Mo2P3F3 (Cmmm)

The starting structure is that of WO3 (P4/nmm), with O replaced by equal parts of P and F and W replaced by Mo in one ordered arrangement.

Method
The geometry is from r2SCAN (our DFT code, 500 eV cutoff) under symmetry constraints. Values from PBE (our DFT code) and the machine-learned potential PET-MAD-S 1.6 follow a separate relaxation.

Computing times, on virtual CPUs of a shared Intel Xeon (Granite Rapids) server
Method | k-points | One run
r2SCAN (our DFT code) | 6×6×9 | 92 s on 1 CPU
r2SCAN (VASP) | 6×6×9 | not given
PBE (our DFT code) | 6×6×9 | 74 s on 1 CPU
r2SCAN+SOC (our DFT code) | 6×6×9 | 5.8 min on 2 CPUs
PET-MAD-S 1.6 | n/a | under 1 s on 1 CPU
One run is the wall time to compute the 8-atom cell from scratch, at fixed geometry with those k-points, plus any analysis of its bands, orbitals and charges, which differs between methods.

A machine-learned potential finds that this structure, once disturbed, distorts and gains at least 517 meV per atom. The density of states is a broadened average over interpolated bands, and can be 20% or more from the value at the Fermi level itself. The formation energy's elemental references include orthorhombic P. The k-mesh alone can make changes of about 3% in the density of states, so its trend here is hardly resolved.

Structure
Orthorhombic, Cmmm (No. 65), with a = 8.615 Å, b = 9.359 Å, c = 4.014 Å
F 4h (0.216, 0, 1/2), 2a (0, 0, 0)
P 2b (0, 1/2, 0), 4e (1/4, 1/4, 0)
Mo 4g (0.239, 0, 0)

Stability
At 0 K, PBE finds it unstable, with imaginary vibration at the zone centre (down to 82i cm⁻¹).

Properties
Property | Method and value
Formation energy (eV/atom) | r2SCAN gives −0.933, PBE gives −0.835, PET-MAD-S 1.6 gives −0.880
Volume per atom (Å³) | r2SCAN gives 20.23, PBE gives 20.66, PET-MAD-S 1.6 gives 20.33
Bulk modulus (GPa) | PBE gives 95, PET-MAD-S 1.6 gives 99
Density of states at E_F (states/eV per atom) | r2SCAN gives 0.39, PBE gives 0.40
Shear modulus (GPa) | PBE gives 40, PET-MAD-S 1.6 gives 43
Debye temperature from elasticity (K) | PBE gives 416, PET-MAD-S 1.6 gives 430
Highest phonon at Γ (cm⁻¹) | PBE gives 510, PET-MAD-S 1.6 gives 517

It has no band gap in r2SCAN, and the states at the Fermi level are mainly Mo d.